Relaxed structures: SiGe

One point defect at a time was put into SiGe: Ge-on-Si antisite; Ge vacancy; Ge interstitial. The perfect cell has 32 atoms. Its lattice was held, and the atoms relaxed.

A neutral Ge-on-Si antisite in SiGe (F-43m), 32-atom cell, relaxed in r2SCAN (VASP):
{"group": "I-43m", "cell": {"a": 11.086}, "sites": [["Ge", "2a", 0, 0, 0], ["Ge", "8c", 0.1271, 0.1271, 0.8729], ["Ge", "24g", 0.1247, 0.1247, 0.375], ["Si", "6b", 0, 0, 0.5], ["Si", "24g", 0, 0.2505, 0.7495]]}

A neutral Ge interstitial in SiGe (F-43m), 32-atom cell, relaxed in r2SCAN (VASP):
33
Lattice="-5.5432 5.5432 -5.5432 -5.5432 -5.5432 -5.5432 -5.5432 5.5432 5.5432" pbc="T T T"
Si -11.117 2.662 -8.358
Si -8.331 -0.037 -8.327
Si -7.449 3.515 -6.409
Si -5.531 -0.037 -5.527
Si -11.099 5.503 -5.509
Ge -9.202 3.506 -4.656
Ge -6.921 -1.417 -4.156
Ge -15.224 6.881 -4.197
Ge -9.788 1.228 -4.07
Ge -12.486 4.104 -4.127
Ge -6.767 4.207 -4.027
Si -8.292 -0.054 -2.754
Si -8.349 5.503 -2.759
Si -11.041 8.23 -2.817
Si -11.151 2.679 -2.707
Si -5.5 2.662 -2.742
Ge -4.288 -1.336 -1.548
Ge -6.948 1.347 -1.362
Ge -9.731 4.104 -1.372
Ge -4.158 4.126 -1.394
Ge -12.423 6.826 -1.435
Ge -6.953 6.89 -1.366
Ge -9.681 9.636 -1.415
Ge -1.441 1.357 -1.33
Si -8.318 2.755 -0.003
Si -2.778 2.769 0.007
Si -5.561 5.49 -0.023
Si -8.312 8.298 0.003
Ge -4.118 1.358 1.346
Ge -6.9 4.093 1.366
Ge -9.661 6.881 1.366
Si -8.257 5.496 2.756
Si -5.528 5.496 5.486

A neutral Ge interstitial in SiGe (F-43m), 32-atom cell, relaxed in PBEsol (GPAW):
33
Lattice="-5.5571 5.5571 -5.5571 -5.5571 -5.5571 -5.5571 -5.5571 5.5571 5.5571" pbc="T T T"
Si -11.15 2.647 -8.385
Si -8.348 -0.036 -8.343
Si -7.442 3.598 -6.451
Si -8.344 -2.769 -5.549
Si -5.55 -0.036 -5.545
Si -11.131 5.517 -5.527
Ge -9.24 3.573 -4.653
Ge -6.931 -1.423 -4.161
Ge -15.258 6.888 -4.215
Ge -9.774 1.243 -4.119
Ge -12.505 4.112 -4.127
Ge -6.778 4.201 -4.025
Si -8.313 -0.057 -2.763
Si -8.366 5.517 -2.762
Si -11.078 8.223 -2.815
Si -5.507 2.647 -2.743
Si -11.166 2.663 -2.727
Ge -4.31 -1.356 -1.558
Ge -6.977 1.349 -1.358
Ge -9.766 4.112 -1.388
Ge -4.174 4.134 -1.405
Ge -12.494 6.863 -1.399
Ge -6.977 6.906 -1.359
Ge -9.715 9.653 -1.429
Ge -1.45 1.361 -1.329
Si -8.344 2.774 -0.001
Si -5.572 5.5 -0.022
Si -8.334 8.331 0.008
Ge -4.122 1.355 1.344
Ge -6.906 4.096 1.379
Ge -9.678 6.888 1.365
Si -8.275 5.503 2.765
Si -5.543 5.503 5.497

A neutral Ge interstitial in SiGe (F-43m), 32-atom cell, relaxed in AM05 (VASP):
33
Lattice="-5.5623 5.5623 -5.5623 -5.5623 -5.5623 -5.5623 -5.5623 5.5623 5.5623" pbc="T T T"
Si -8.355 -0.033 -8.351
Si -11.162 2.654 -8.395
Si -7.446 3.607 -6.46
Si -5.555 -0.033 -5.55
Si -11.136 5.518 -5.531
Ge -9.25 3.575 -4.656
Ge -6.94 -1.423 -4.168
Ge -15.277 6.892 -4.219
Ge -9.793 1.242 -4.113
Ge -12.519 4.117 -4.134
Ge -6.784 4.203 -4.032
Si -8.322 -0.056 -2.765
Si -8.375 5.518 -2.77
Si -11.089 8.24 -2.817
Si -11.178 2.674 -2.728
Si -5.51 2.654 -2.744
Ge -4.312 -1.359 -1.559
Ge -6.978 1.348 -1.36
Ge -9.772 4.117 -1.387
Ge -4.175 4.139 -1.403
Ge -12.5 6.874 -1.406
Ge -6.984 6.91 -1.365
Ge -9.721 9.661 -1.427
Ge -1.449 1.363 -1.332
Si -8.352 2.77 -0.002
Si -2.789 2.787 0.008
Si -5.579 5.506 -0.022
Si -8.342 8.332 0.008
Ge -4.129 1.358 1.348
Ge -6.916 4.099 1.377
Ge -9.687 6.892 1.372
Si -8.28 5.504 2.772
Si -5.554 5.504 5.499
